Relaxed structures: Ni4Cu3Al

In Ni4Cu3Al, one Al atom in 4 was replaced by Sn or Hg. All runs used one cell of 32 atoms, in which the atoms and the lattice relaxed.

Ni4Cu3Al (Pmm2), relaxed in SOGGA (VASP):
{"group": "Pmm2", "cell": {"a": 2.546, "b": 8.048, "c": 4.276}, "sites": [["Al", "1d", 0.5, 0.5, 0.491], ["Cu", "1a", 0, 0, 0.9967], ["Cu", "1b", 0, 0.5, 0.992], ["Cu", "1c", 0.5, 0, 0.4968], ["Ni", "2g", 0, 0.2527, 0.3386], ["Ni", "2h", 0.5, 0.251, 0.8399]]}

Ni4Cu3Al (Pmm2), relaxed in HSE06 (our DFT code):
{"group": "Pmm2", "cell": {"a": 2.592, "b": 8.086, "c": 4.32}, "sites": [["Al", "1d", 0.5, 0.5, 0.4895], ["Cu", "1a", 0, 0, 0.9961], ["Cu", "1b", 0, 0.5, 0.9891], ["Cu", "1c", 0.5, 0, 0.4945], ["Ni", "2g", 0, 0.2574, 0.342], ["Ni", "2h", 0.5, 0.2532, 0.8401]]}

Sn substituting for Al in Ni4Cu3Al (Pmm2), 1 in 4, relaxed in r2SCAN (our DFT code):
{"group": "Amm2", "cell": {"a": 8.11, "b": 10.366, "c": 8.639}, "sites": [["Al", "2b", 0.5, 0, 0.3797], ["Al", "4e", 0.5, 0.2457, 0.38], ["Cu", "2a", 0, 0, 0.3776], ["Cu", "2a", 0, 0, 0.8777], ["Cu", "4d", 0, 0.1248, 0.1287], ["Cu", "4d", 0, 0.1258, 0.6265], ["Cu", "4d", 0, 0.2494, 0.3768], ["Cu", "4e", 0.5, 0.1275, 0.6237], ["Cu", "4e", 0.5, 0.1284, 0.1354], ["Ni", "4c", 0.246, 0, 0.7002], ["Ni", "4c", 0.2513, 0, 0.2048], ["Ni", "8f", 0.2479, 0.1295, 0.9578], ["Ni", "8f", 0.2504, 0.249, 0.7052], ["Ni", "8f", 0.2527, 0.1243, 0.4535], ["Sn", "2b", 0.5, 0, 0.8801]]}

Sn substituting for Al in Ni4Cu3Al (Pmm2), 1 in 4, relaxed in PBEsol (our DFT code):
{"group": "Amm2", "cell": {"a": 8.089, "b": 10.328, "c": 8.627}, "sites": [["Al", "2b", 0.5, 0, 0.3794], ["Al", "4e", 0.5, 0.2458, 0.3795], ["Cu", "2a", 0, 0, 0.3772], ["Cu", "2a", 0, 0, 0.8772], ["Cu", "4d", 0, 0.1248, 0.1284], ["Cu", "4d", 0, 0.1258, 0.6263], ["Cu", "4d", 0, 0.2494, 0.3764], ["Cu", "4e", 0.5, 0.1275, 0.6233], ["Cu", "4e", 0.5, 0.1283, 0.1348], ["Ni", "4c", 0.2461, 0, 0.7006], ["Ni", "4c", 0.2511, 0, 0.2051], ["Ni", "8f", 0.2477, 0.1292, 0.9582], ["Ni", "8f", 0.2502, 0.2491, 0.7055], ["Ni", "8f", 0.2522, 0.1244, 0.4541], ["Sn", "2b", 0.5, 0, 0.8797]]}

Sn substituting for Al in Ni4Cu3Al (Pmm2), 1 in 4, relaxed in SOGGA (VASP):
{"group": "Amm2", "cell": {"a": 8.073, "b": 10.297, "c": 8.606}, "sites": [["Al", "2b", 0.5, 0, 0.3793], ["Al", "4e", 0.5, 0.2459, 0.3795], ["Cu", "2a", 0, 0, 0.3772], ["Cu", "2a", 0, 0, 0.8771], ["Cu", "4d", 0, 0.1248, 0.1283], ["Cu", "4d", 0, 0.1258, 0.6263], ["Cu", "4d", 0, 0.2494, 0.3764], ["Cu", "4e", 0.5, 0.1274, 0.6235], ["Cu", "4e", 0.5, 0.1282, 0.1344], ["Ni", "4c", 0.246, 0, 0.7008], ["Ni", "4c", 0.2509, 0, 0.2051], ["Ni", "8f", 0.2473, 0.1291, 0.9582], ["Ni", "8f", 0.2501, 0.2491, 0.7055], ["Ni", "8f", 0.2517, 0.1244, 0.4542], ["Sn", "2b", 0.5, 0, 0.8797]]}

Sn substituting for Al in Ni4Cu3Al (Pmm2), 1 in 4, relaxed in HSE06 (our DFT code):
{"group": "Amm2", "cell": {"a": 8.092, "b": 10.551, "c": 8.669}, "sites": [["Al", "2b", 0.5, 0, 0.3803], ["Al", "4e", 0.5, 0.246, 0.3811], ["Cu", "2a", 0, 0, 0.3789], ["Cu", "2a", 0, 0, 0.8799], ["Cu", "4d", 0, 0.1253, 0.6273], ["Cu", "4d", 0, 0.1253, 0.1299], ["Cu", "4d", 0, 0.2493, 0.3788], ["Cu", "4e", 0.5, 0.1271, 0.6251], ["Cu", "4e", 0.5, 0.1289, 0.137], ["Ni", "4c", 0.2481, 0, 0.7], ["Ni", "4c", 0.2536, 0, 0.2033], ["Ni", "8f", 0.2516, 0.1304, 0.9564], ["Ni", "8f", 0.2523, 0.248, 0.7047], ["Ni", "8f", 0.2567, 0.1239, 0.4507], ["Sn", "2b", 0.5, 0, 0.8817]]}

Hg substituting for Al in Ni4Cu3Al (Pmm2), 1 in 4, relaxed in r2SCAN (our DFT code):
{"group": "Amm2", "cell": {"a": 8.172, "b": 10.258, "c": 8.65}, "sites": [["Al", "2b", 0.5, 0, 0.379], ["Al", "4e", 0.5, 0.2496, 0.8791], ["Cu", "2a", 0, 0, 0.3773], ["Cu", "2a", 0, 0, 0.8763], ["Cu", "4d", 0, 0.1247, 0.1288], ["Cu", "4d", 0, 0.1265, 0.625], ["Cu", "4d", 0, 0.2488, 0.3756], ["Cu", "4e", 0.5, 0.1277, 0.6214], ["Cu", "4e", 0.5, 0.1277, 0.1361], ["Hg", "2b", 0.5, 0, 0.8786], ["Ni", "4c", 0.2428, 0, 0.7001], ["Ni", "4c", 0.2509, 0, 0.206], ["Ni", "8f", 0.2436, 0.1293, 0.9595], ["Ni", "8f", 0.2507, 0.2489, 0.706], ["Ni", "8f", 0.2536, 0.1249, 0.4541]]}

Hg substituting for Al in Ni4Cu3Al (Pmm2), 1 in 4, relaxed in PBEsol (our DFT code):
{"group": "Amm2", "cell": {"a": 8.148, "b": 10.223, "c": 8.633}, "sites": [["Al", "2b", 0.5, 0, 0.3789], ["Al", "4e", 0.5, 0.2493, 0.8788], ["Cu", "2a", 0, 0, 0.377], ["Cu", "2a", 0, 0, 0.876], ["Cu", "4d", 0, 0.1247, 0.1286], ["Cu", "4d", 0, 0.1264, 0.6249], ["Cu", "4d", 0, 0.2489, 0.3754], ["Cu", "4e", 0.5, 0.1275, 0.1355], ["Cu", "4e", 0.5, 0.1275, 0.6213], ["Hg", "2b", 0.5, 0, 0.8783], ["Ni", "4c", 0.2432, 0, 0.7006], ["Ni", "4c", 0.2507, 0, 0.2062], ["Ni", "8f", 0.2436, 0.1289, 0.9596], ["Ni", "8f", 0.2505, 0.249, 0.7061], ["Ni", "8f", 0.253, 0.125, 0.4545]]}

Hg substituting for Al in Ni4Cu3Al (Pmm2), 1 in 4, relaxed in SOGGA (VASP):
{"group": "Amm2", "cell": {"a": 8.13, "b": 10.197, "c": 8.613}, "sites": [["Al", "2b", 0.5, 0, 0.3788], ["Al", "4e", 0.5, 0.2494, 0.8788], ["Cu", "2a", 0, 0, 0.3771], ["Cu", "2a", 0, 0, 0.876], ["Cu", "4d", 0, 0.1247, 0.1286], ["Cu", "4d", 0, 0.1264, 0.6249], ["Cu", "4d", 0, 0.249, 0.3754], ["Cu", "4e", 0.5, 0.1275, 0.6213], ["Cu", "4e", 0.5, 0.1275, 0.1354], ["Hg", "2b", 0.5, 0, 0.8783], ["Ni", "4c", 0.2431, 0, 0.7005], ["Ni", "4c", 0.2506, 0, 0.2061], ["Ni", "8f", 0.2432, 0.1289, 0.9597], ["Ni", "8f", 0.2503, 0.249, 0.706], ["Ni", "8f", 0.2525, 0.125, 0.4546]]}

Hg substituting for Al in Ni4Cu3Al (Pmm2), 1 in 4, relaxed in HSE06 (our DFT code):
{"group": "Amm2", "cell": {"a": 8.181, "b": 10.368, "c": 8.708}, "sites": [["Al", "2b", 0.5, 0, 0.3781], ["Al", "4e", 0.5, 0.2491, 0.879], ["Cu", "2a", 0, 0, 0.3778], ["Cu", "2a", 0, 0, 0.8774], ["Cu", "4d", 0, 0.1249, 0.1292], ["Cu", "4d", 0, 0.1264, 0.6247], ["Cu", "4d", 0, 0.2488, 0.3764], ["Cu", "4e", 0.5, 0.1269, 0.6219], ["Cu", "4e", 0.5, 0.128, 0.1356], ["Hg", "2b", 0.5, 0, 0.8789], ["Ni", "4c", 0.2437, 0, 0.7001], ["Ni", "4c", 0.2531, 0, 0.206], ["Ni", "8f", 0.2463, 0.1303, 0.9594], ["Ni", "8f", 0.2527, 0.248, 0.7067], ["Ni", "8f", 0.2577, 0.1247, 0.4526]]}
